Relaxed structures: CoAuAl3

In CoAuAl3, every Al atom was replaced by Zn, Ga, In or Tl. Each began in the structure of CoAuAl3, and the atoms and the lattice relaxed within its symmetry.

CoAuGa3 (P3m1), held on the lattice of CoAuAl3, relaxed in LDA (VASP):
{"group": "P3m1", "cell": {"a": 4.092, "c": 5.076}, "sites": [["Au", "1c", "2/3", "1/3", 0.8287], ["Co", "1a", 0, 0, 0.1384], ["Ga", "1a", 0, 0, 0.6129], ["Ga", "1b", "1/3", "2/3", 0.0834], ["Ga", "1c", "2/3", "1/3", 0.3365]]}
